Relaxed structures: Ni

One point defect at a time was put into pure Ni: Ni vacancy; Ni interstitial; N interstitial. The perfect cell has 27 atoms. Its lattice was held, and the atoms relaxed.

A neutral Ni vacancy in Ni (Fm-3m), 27-atom cell, spin-polarized, relaxed in PBEsol (Quantum ESPRESSO):
{"group": "Fm-3m", "cell": {"a": 10.389}, "sites": [["Ni", "24e", 0, 0, 0.3324], ["Ni", "32f", 0.1667, 0.1667, 0.3333], ["Ni", "48h", 0, 0.1648, 0.1648]]}

A neutral Ni interstitial in Ni (Fm-3m), 27-atom cell, spin-polarized, relaxed in PBEsol (Quantum ESPRESSO):
{"group": "Fm-3m", "cell": {"a": 10.389}, "sites": [["Ni", "4a", 0, 0, 0], ["Ni", "4b", 0, 0, 0.5], ["Ni", "24e", 0, 0, 0.302], ["Ni", "32f", 0.1657, 0.1657, 0.3343], ["Ni", "48h", 0, 0.1682, 0.1682]]}

A neutral N interstitial in Ni (Fm-3m), 27-atom cell, spin-polarized, relaxed in PBEsol (Quantum ESPRESSO):
{"group": "Fm-3m", "cell": {"a": 10.389}, "sites": [["N", "4b", 0, 0, 0.5], ["Ni", "4a", 0, 0, 0], ["Ni", "24e", 0, 0, 0.3261], ["Ni", "32f", 0.1685, 0.1685, 0.3315], ["Ni", "48h", 0, 0.1668, 0.1668]]}
